Relaxed structures: AgCu2Sn4

The outermost plane of Sn on both faces of a (10-11) film of AgCu2Sn4 was replaced by Al, In or Bi. The film has 14 atoms in its cell. They relaxed, at the in-plane lattice that an earlier step gave it.

A (10-11) film of AgCu2Sn4, about 7 Å thick (on the ordered crystal's own axes), relaxed in PBEsol:
14
Lattice="9.2982 -0.0019 0 -1.0131 4.2224 0 0 0 19.5937" pbc="T T F"
Sn 1.674 0.402 6.918
Sn 5.099 3.456 7.009
Cu 2.536 2.841 7.812
Ag 0.025 2.239 8.222
Cu 6.679 1.602 8.275
Sn 4.171 1.001 8.594
Sn 7.375 4.002 9.11
Sn 1.922 2.694 10.484
Sn 6.139 1.473 11
Cu 3.631 0.871 11.319
Ag 0.987 0.237 11.371
Cu 6.761 3.855 11.782
Sn 4.198 3.24 12.584
Sn 8.636 2.072 12.676

A (10-11) film of AgCu2Sn4, about 7 Å thick (on the ordered crystal's own axes), with Al for the outermost Sn, relaxed in PBEsol:
14
Lattice="9.2982 -0.0019 0 -1.0131 4.2224 0 0 0 18.7579" pbc="T T F"
Al 5.118 3.461 6.814
Al 1.836 0.441 7.345
Cu 6.826 1.638 7.422
Cu 2.625 2.863 7.609
Ag 0.098 2.256 7.766
Sn 4.437 1.065 8.112
Sn 7.354 3.997 8.514
Sn 1.943 2.699 10.244
Sn 5.873 1.409 10.646
Ag 0.914 0.219 10.992
Cu 6.671 3.833 11.149
Cu 3.484 0.836 11.335
Al 8.474 2.033 11.413
Al 4.179 3.235 11.944

A (10-11) film of AgCu2Sn4, about 7 Å thick (on the ordered crystal's own axes), with In for the outermost Sn, relaxed in PBEsol:
14
Lattice="9.2982 -0.0019 0 -1.0131 4.2224 0 0 0 18.7579" pbc="T T F"
In 1.724 0.414 6.648
In 5.166 3.472 6.555
Cu 2.575 2.851 7.405
Cu 6.76 1.622 7.839
Ag 0.037 2.242 7.845
Sn 4.279 1.027 8.187
Sn 7.394 4.007 8.747
Sn 1.903 2.689 10.011
Sn 6.031 1.447 10.571
Ag 0.975 0.234 10.913
Cu 3.55 0.852 10.919
Cu 6.721 3.845 11.353
In 8.586 2.06 12.109
In 4.131 3.224 12.203

A (10-11) film of AgCu2Sn4, about 7 Å thick (on the ordered crystal's own axes), with Bi for the outermost Sn, relaxed in PBEsol:
14
Lattice="9.2982 -0.0019 0 -1.0131 4.2224 0 0 0 18.7579" pbc="T T F"
Bi 1.759 0.422 6.13
Bi 5.221 3.485 6.544
Cu 2.543 2.843 7.243
Ag 0.021 2.238 7.603
Cu 6.705 1.609 7.954
Sn 4.092 0.982 8.187
Sn 7.548 4.044 8.71
Sn 1.749 2.652 10.047
Sn 6.218 1.492 10.57
Cu 3.605 0.865 10.804
Ag 0.991 0.238 11.154
Cu 6.753 3.853 11.514
Bi 4.076 3.211 12.214
Bi 8.551 2.052 12.628
